Relaxed structures: Ba2Te2SeS

Biaxial strain was applied to Ba2Te2SeS in the (001) plane. Positive strain is tensile. Indices refer to the conventional cell of the ordered crystal (P1). The atoms and the rest of the lattice relaxed, so that the only stress is the imposed one.

Ba2Te2SeS (P1), relaxed in HSE06 (our DFT code):
6
Lattice="2.4204 -4.5817 -0.045 -3.2272 -4.6574 0.001 0.9519 -2.0563 -8.5128" pbc="T T T"
Ba 0.886 -2.202 -8.477
Se 0.481 -6.712 -6.605
Te -0.775 -8.939 -6.163
Ba -0.403 -4.409 -4.168
S -2.012 -6.729 -2.32
Te 0.402 -6.893 -1.931

Ba2Te2SeS (P1), relaxed in PBEsol (our DFT code):
6
Lattice="2.3819 -4.5859 0.0443 -3.0084 -4.5706 -0.01 0.7874 -1.9706 -8.5127" pbc="T T T"
Ba 0.884 -2.226 -8.418
Se 0.576 -6.506 -6.559
Te -0.677 -8.886 -6.116
Ba -0.414 -4.348 -4.095
S 0.925 -1.979 -2.41
Te 0.384 -6.779 -1.853

Ba2Te2SeS (P1), relaxed in MS0 (VASP):
6
Lattice="2.5063 -4.6703 0.0244 -3.07 -4.6044 0.0559 0.9675 -1.9755 -8.6199" pbc="T T T"
Ba 1.033 -2.177 -8.526
Se 0.785 -6.626 -6.615
Te -0.622 -8.966 -6.141
Ba -0.348 -4.384 -4.146
S -1.931 -6.623 -2.331
Te 0.501 -6.883 -1.898

Ba2Te2SeS (P1), relaxed in vdW-DF (SIESTA):
6
Lattice="2.492 -4.6876 -0.0402 -3.2853 -4.7454 0.0193 0.9993 -2.0827 -8.7131" pbc="T T T"
Ba 0.964 -2.243 -8.656
Se 0.595 -6.778 -6.802
Te -0.795 -9.166 -6.242
Ba -0.406 -4.503 -4.238
S -2.085 -6.836 -2.405
Te 0.462 -7.045 -1.94

Ba2Te2SeS (P1), -2.4% biaxial strain in the (001) plane, relaxed in HSE06 (our DFT code):
6
Lattice="2.3665 -4.4783 -0.0213 -3.1327 -4.5471 -0.0154 0.8457 -2.0065 -8.718" pbc="T T T"
Ba 0.827 -2.217 -8.651
Se 0.453 -6.519 -6.762
Te -0.76 -8.764 -6.313
Ba -0.416 -4.295 -4.249
S -2.054 -6.531 -2.43
Te 0.346 -6.718 -1.965

Ba2Te2SeS (P1), -2.4% biaxial strain in the (001) plane, relaxed in PBEsol (our DFT code):
6
Lattice="2.3238 -4.478 0.048 -2.9325 -4.4627 -0.196 0.4527 -2.0772 -8.7433" pbc="T T T"
Ba -2.265 -6.911 -8.829
Se 0.317 -6.49 -6.775
Te -0.793 -8.93 -6.484
Ba -0.611 -4.196 -4.318
S 0.708 -1.93 -2.51
Te 0.26 -6.535 -1.987

Ba2Te2SeS (P1), -2.4% biaxial strain in the (001) plane, relaxed in r2SCAN (our DFT code):
6
Lattice="2.4011 -4.4383 -0.0557 -3.1226 -4.4771 -0.0405 0.8758 -2.0453 -8.7804" pbc="T T T"
Ba 0.873 -2.239 -8.716
Se 0.549 -6.461 -6.859
Te -0.78 -8.779 -6.38
Ba -0.434 -4.238 -4.321
S -2.008 -6.483 -2.47
Te 0.429 -6.624 -2.024

Ba2Te2SeS (P1), -2.4% biaxial strain in the (001) plane, relaxed in MS0 (VASP):
6
Lattice="2.4467 -4.5572 0.0709 -2.9861 -4.494 0.0379 0.8202 -1.8911 -8.8265" pbc="T T T"
Ba 0.939 -2.145 -8.71
Se 0.693 -6.387 -6.766
Te -0.624 -8.713 -6.278
Ba -0.39 -4.286 -4.231
S 0.975 -1.955 -2.452
Te 0.431 -6.692 -1.909

Ba2Te2SeS (P1), -2.4% biaxial strain in the (001) plane, relaxed in vdW-DF (SIESTA):
6
Lattice="2.4342 -4.5683 -0.0292 -3.2022 -4.6281 0.0125 0.9269 -2.0311 -8.9245" pbc="T T T"
Ba 0.928 -2.224 -8.85
Se 0.582 -6.571 -6.966
Te -0.793 -8.961 -6.395
Ba -0.414 -4.39 -4.333
S -2.119 -6.654 -2.483
Te 0.435 -6.857 -1.983

Ba2Te2SeS (P1), -1.2% biaxial strain in the (001) plane, relaxed in HSE06 (our DFT code):
6
Lattice="2.3957 -4.5343 -0.0351 -3.1797 -4.6037 -0.0024 0.9164 -2.0324 -8.6089" pbc="T T T"
Ba 0.868 -2.202 -8.558
Se 0.481 -6.617 -6.678
Te -0.758 -8.852 -6.231
Ba -0.399 -4.358 -4.204
S -2.023 -6.639 -2.364
Te 0.387 -6.815 -1.948

Ba2Te2SeS (P1), -1.2% biaxial strain in the (001) plane, relaxed in PBEsol (our DFT code):
6
Lattice="2.354 -4.5335 0.072 -2.9698 -4.517 -0.0591 0.6545 -1.9594 -8.6277" pbc="T T T"
Ba 0.815 -2.267 -8.518
Se 0.492 -6.431 -6.642
Te -0.709 -8.827 -6.235
Ba -0.482 -4.281 -4.168
S 0.81 -1.94 -2.457
Te 0.313 -6.661 -1.877

Ba2Te2SeS (P1), -1.2% biaxial strain in the (001) plane, relaxed in r2SCAN (our DFT code):
6
Lattice="2.4309 -4.4937 -0.0624 -3.1696 -4.5324 0.0003 0.9779 -2.0403 -8.6677" pbc="T T T"
Ba 0.937 -2.185 -8.614
Se 0.605 -6.537 -6.76
Te -0.756 -8.823 -6.258
Ba -0.388 -4.301 -4.254
S -1.969 -6.576 -2.377
Te 0.471 -6.73 -1.988

Ba2Te2SeS (P1), -1.2% biaxial strain in the (001) plane, relaxed in MS0 (VASP):
6
Lattice="2.4767 -4.614 0.0406 -3.0312 -4.5498 0.0495 0.9153 -1.9407 -8.719" pbc="T T T"
Ba 1.001 -2.16 -8.616
Se 0.755 -6.521 -6.689
Te -0.621 -8.851 -6.208
Ba -0.36 -4.334 -4.189
S -1.959 -6.537 -2.368
Te 0.477 -6.791 -1.909

Ba2Te2SeS (P1), -1.2% biaxial strain in the (001) plane, relaxed in vdW-DF (SIESTA):
6
Lattice="2.4642 -4.6255 -0.0384 -3.2503 -4.6857 0.0203 0.9818 -2.0572 -8.8156" pbc="T T T"
Ba 0.962 -2.226 -8.752
Se 0.605 -6.679 -6.881
Te -0.796 -9.065 -6.312
Ba -0.406 -4.441 -4.286
S -2.097 -6.745 -2.436
Te 0.454 -6.948 -1.963

Ba2Te2SeS (P1), +1.2% biaxial strain in the (001) plane, relaxed in HSE06 (our DFT code):
6
Lattice="2.452 -4.6455 -0.0366 -3.258 -4.7141 0.0055 0.961 -2.0644 -8.4105" pbc="T T T"
Ba 0.901 -2.209 -8.375
Se 0.485 -6.802 -6.518
Te -0.779 -9.028 -6.079
Ba -0.413 -4.464 -4.113
S -2.008 -6.803 -2.289
Te 0.404 -6.977 -1.897

Ba2Te2SeS (P1), +1.2% biaxial strain in the (001) plane, relaxed in PBEsol (our DFT code):
6
Lattice="2.4095 -4.644 0.027 -3.0411 -4.6263 0.0201 0.8706 -1.9856 -8.4004" pbc="T T T"
Ba 0.929 -2.207 -8.315
Se 0.628 -6.594 -6.474
Te -0.655 -8.964 -6.015
Ba -0.373 -4.408 -4.03
S -2.035 -6.639 -2.349
Te 0.425 -6.887 -1.829

Ba2Te2SeS (P1), +1.2% biaxial strain in the (001) plane, relaxed in r2SCAN (our DFT code):
6
Lattice="2.488 -4.6038 -0.0581 -3.2477 -4.6412 0.0043 1.0062 -2.068 -8.4574" pbc="T T T"
Ba 0.941 -2.202 -8.416
Se 0.575 -6.713 -6.593
Te -0.752 -8.969 -6.099
Ba -0.388 -4.406 -4.153
S -1.966 -6.74 -2.303
Te 0.471 -6.898 -1.932

Ba2Te2SeS (P1), +1.2% biaxial strain in the (001) plane, relaxed in MS0 (VASP):
6
Lattice="2.5349 -4.7269 0.0178 -3.1061 -4.6589 0.0536 0.9879 -2.0041 -8.5246" pbc="T T T"
Ba 1.035 -2.202 -8.435
Se 0.777 -6.723 -6.545
Te -0.618 -9.063 -6.08
Ba -0.343 -4.435 -4.103
S -1.919 -6.705 -2.306
Te 0.508 -6.974 -1.882

Ba2Te2SeS (P1), +1.2% biaxial strain in the (001) plane, relaxed in vdW-DF (SIESTA):
6
Lattice="2.5221 -4.7389 -0.039 -3.3303 -4.7981 0.0156 1.006 -2.0996 -8.6099" pbc="T T T"
Ba 0.967 -2.259 -8.559
Se 0.576 -6.867 -6.723
Te -0.808 -9.25 -6.168
Ba -0.418 -4.549 -4.195
S -2.089 -6.91 -2.376
Te 0.455 -7.119 -1.915

Ba2Te2SeS (P1), +2.4% biaxial strain in the (001) plane, relaxed in HSE06 (our DFT code):
6
Lattice="2.4812 -4.7004 -0.0342 -3.2971 -4.7703 0.0069 0.9703 -2.0838 -8.3095" pbc="T T T"
Ba 0.91 -2.222 -8.28
Se 0.474 -6.898 -6.436
Te -0.794 -9.122 -6.002
Ba -0.43 -4.521 -4.067
S -2.004 -6.879 -2.257
Te 0.408 -7.055 -1.867

Ba2Te2SeS (P1), +2.4% biaxial strain in the (001) plane, relaxed in PBEsol (our DFT code):
6
Lattice="2.4384 -4.6988 0.0153 -3.0776 -4.6815 0.0313 0.9148 -2.0141 -8.2817" pbc="T T T"
Ba 0.942 -2.215 -8.204
Se 0.635 -6.696 -6.387
Te -0.646 -9.051 -5.925
Ba -0.355 -4.464 -3.972
S -2.002 -6.728 -2.299
Te 0.449 -6.985 -1.806

Ba2Te2SeS (P1), +2.4% biaxial strain in the (001) plane, relaxed in r2SCAN (our DFT code):
6
Lattice="2.5176 -4.6582 -0.0539 -3.2866 -4.6965 0.0041 1.0101 -2.086 -8.3515" pbc="T T T"
Ba 0.938 -2.218 -8.315
Se 0.556 -6.806 -6.509
Te -0.759 -9.053 -6.019
Ba -0.398 -4.457 -4.102
S -1.967 -6.817 -2.272
Te 0.467 -6.979 -1.901

Ba2Te2SeS (P1), +2.4% biaxial strain in the (001) plane, relaxed in MS0 (VASP):
6
Lattice="2.5652 -4.7829 0.025 -3.1432 -4.7144 0.0505 0.9841 -2.0251 -8.4223" pbc="T T T"
Ba 1.011 -2.227 -8.334
Se 0.732 -6.813 -6.466
Te -0.606 -9.133 -6.007
Ba -0.342 -4.493 -4.05
S -1.918 -6.787 -2.28
Te 0.502 -7.067 -1.852

Ba2Te2SeS (P1), +2.4% biaxial strain in the (001) plane, relaxed in vdW-DF (SIESTA):
6
Lattice="2.5521 -4.7949 -0.0362 -3.3702 -4.8552 0.014 1.0101 -2.1215 -8.5098" pbc="T T T"
Ba 0.965 -2.278 -8.464
Se 0.557 -6.962 -6.644
Te -0.816 -9.34 -6.093
Ba -0.431 -4.607 -4.149
S -2.088 -6.99 -2.346
Te 0.452 -7.205 -1.889

Ba2Te2SeS (P1), +2.4% biaxial strain in the (001) plane, other dimensions held, relaxed in HSE06 (our DFT code):
6
Lattice="2.4825 -4.6999 -0.0365 -3.297 -4.7709 0.0051 0.9663 -2.095 -8.5082" pbc="T T T"
Ba 0.92 -2.236 -8.473
Se 0.472 -6.914 -6.585
Te -0.803 -9.139 -6.155
Ba -0.445 -4.532 -4.166
S -2.003 -6.863 -2.308
Te 0.412 -7.053 -1.924

Ba2Te2SeS (P1), +2.4% biaxial strain in the (001) plane, other dimensions held, relaxed in PBEsol (our DFT code):
6
Lattice="2.4391 -4.6987 0.047 -3.0779 -4.6816 -0.0118 0.8034 -2.0195 -8.5139" pbc="T T T"
Ba 0.881 -2.275 -8.417
Se 0.56 -6.699 -6.561
Te -0.688 -9.075 -6.119
Ba -0.422 -4.454 -4.093
S -2.07 -6.699 -2.412
Te 0.377 -6.957 -1.862

Ba2Te2SeS (P1), +2.4% biaxial strain in the (001) plane, other dimensions held, relaxed in r2SCAN (our DFT code):
6
Lattice="2.519 -4.6579 -0.0623 -3.2866 -4.697 0.0055 1.0206 -2.1015 -8.5622" pbc="T T T"
Ba 0.955 -2.226 -8.521
Se 0.563 -6.822 -6.669
Te -0.761 -9.071 -6.183
Ba -0.4 -4.473 -4.207
S -1.959 -6.812 -2.323
Te 0.481 -6.982 -1.965

Ba2Te2SeS (P1), +2.4% biaxial strain in the (001) plane, other dimensions held, relaxed in MS0 (VASP):
6
Lattice="2.5664 -4.7825 0.0257 -3.1433 -4.715 0.058 0.9894 -2.0234 -8.6208" pbc="T T T"
Ba 1.03 -2.234 -8.524
Se 0.745 -6.817 -6.613
Te -0.603 -9.14 -6.147
Ba -0.342 -4.494 -4.138
S -1.925 -6.767 -2.328
Te 0.497 -7.064 -1.899

Ba2Te2SeS (P1), +2.4% biaxial strain in the (001) plane, other dimensions held, relaxed in vdW-DF (SIESTA):
6
Lattice="2.5535 -4.7945 -0.0431 -3.3703 -4.8558 0.0235 1.0299 -2.1287 -8.7114" pbc="T T T"
Ba 0.991 -2.281 -8.66
Se 0.573 -6.975 -6.797
Te -0.812 -9.352 -6.241
Ba -0.426 -4.613 -4.242
S -2.081 -6.98 -2.386
Te 0.466 -7.206 -1.944
